Relaxed structures: TaWO4

Films of TaWO4 were cut with (010) or (100) faces. Each has the bulk's composition, and bare surfaces. Indices refer to the conventional cell of the ordered crystal (Cmmm). On the tetragonal axes of the simpler crystal in which W and Ta aren't told apart, (010) is of the type {110} and (100) is of the type {110}. The in-plane lattice was held at the bulk's, and all atoms relaxed.

The (010) surface of TaWO4 (Cmmm), 10.6 Å film, relaxed in PBEsol (VASP):
18
Lattice="2.7565 0 0 0 7.0081 0 0 0 23.0694" pbc="T T F"
O 0 0 6.549
W 1.378 0 7.922
O 1.378 2.002 7.918
O 1.378 5.006 7.918
Ta 0 3.504 8.141
O 0 0 9.472
O 0 3.504 10.018
Ta 0 0 11.535
O 1.378 1.528 11.535
W 1.378 3.504 11.535
O 1.378 5.48 11.535
O 0 3.504 13.051
O 0 0 13.597
Ta 0 3.504 14.928
W 1.378 0 15.147
O 1.378 2.002 15.152
O 1.378 5.006 15.152
O 0 0 16.52
